AgCuCdGeS4 (I-4)

AgCuCdGeS4 was derived from AgCuCdGeSe4 (I-4) by replacing Se by S.

Structure relaxed by r2SCAN in our DFT code. Relaxed separately: the hybrid HSE06 (our DFT code) and PBEsol (our DFT code).

Computing times, on virtual CPUs of a shared AMD EPYC server
Method | k-points | One run
r2SCAN (our DFT code) | 6×6×6 | 96 s on 1 CPU
r2SCAN (GPAW) | 6×6×6 | not given
PBEsol (our DFT code) | 6×6×6 | 48 s on 1 CPU
r2SCAN+rVV10 (our DFT code) | 6×6×6 | 48 s on 1 CPU
HSE06 (our DFT code) | 3×3×3 | 65 s on 1 CPU
PBE0-1/3 (VASP) | 3×3×3 | not given
One run is the wall time to compute the 8-atom cell from scratch, at fixed geometry with those k-points, plus any analysis of its bands, orbitals and charges, which differs between methods. Semilocal runs correct the energies, forces and stresses of HSE06 (our DFT code) and PBE0-1/3 (VASP) for a coarse k-mesh, and a single run's time leaves them out.

The formation energy's elemental references include the S8 molecule. The HSE06 k-mesh is coarse, which can put its gap about 0.05 eV off.

Property | Method and value
Band gap (eV) | r2SCAN gives 0.70, HSE06 gives 1.55, PBEsol gives 0.30
Formation energy (eV/atom) | r2SCAN gives −0.495, HSE06 gives −0.491, PBEsol gives −0.399
Volume per atom (Å³) | r2SCAN gives 21.29, HSE06 gives 21.58, PBEsol gives 20.73
Bulk modulus (GPa) | PBEsol gives 73
Harmonic-mean electron mass (m_e) | r2SCAN gives 0.135, HSE06 gives 0.177, PBEsol gives 0.072
Harmonic-mean hole mass (m_e) | r2SCAN gives 0.37, HSE06 gives 0.44, PBEsol gives 0.20

In r2SCAN the gap is direct; the valence edge is mainly S p and Cu d. PBE0-1/3 typically makes a semiconductor's gap 1.1 eV too wide. The hybrid PBE0-1/3 in the program VASP disagrees on the band gap, giving 2.96 eV. Local-orbital vdW-DF2 in the program SIESTA disagrees on the volume per atom, giving 24.48 Å³.

At 0 K, r2SCAN finds no imaginary vibration at the zone centre.

data_AgCuCdGeS4
_symmetry_space_group_name_H-M 'I-4'
_symmetry_Int_Tables_number 82
_cell_length_a 5.611
_cell_length_b 5.611
_cell_length_c 10.819
_cell_angle_alpha 90
_cell_angle_beta 90
_cell_angle_gamma 90
loop_
_atom_site_label
_atom_site_fract_x
_atom_site_fract_y
_atom_site_fract_z
Cu1 0 0 0.5
Ge1 0 0.5 0.25
S1 0.2071 0.2563 0.375
Ag1 0 0 0
Cd1 0.5 0 0.25

Cd has 4 S at 2.57 Å; Cu has 4 S at 2.29 Å; Ag has 4 S at 2.53 Å.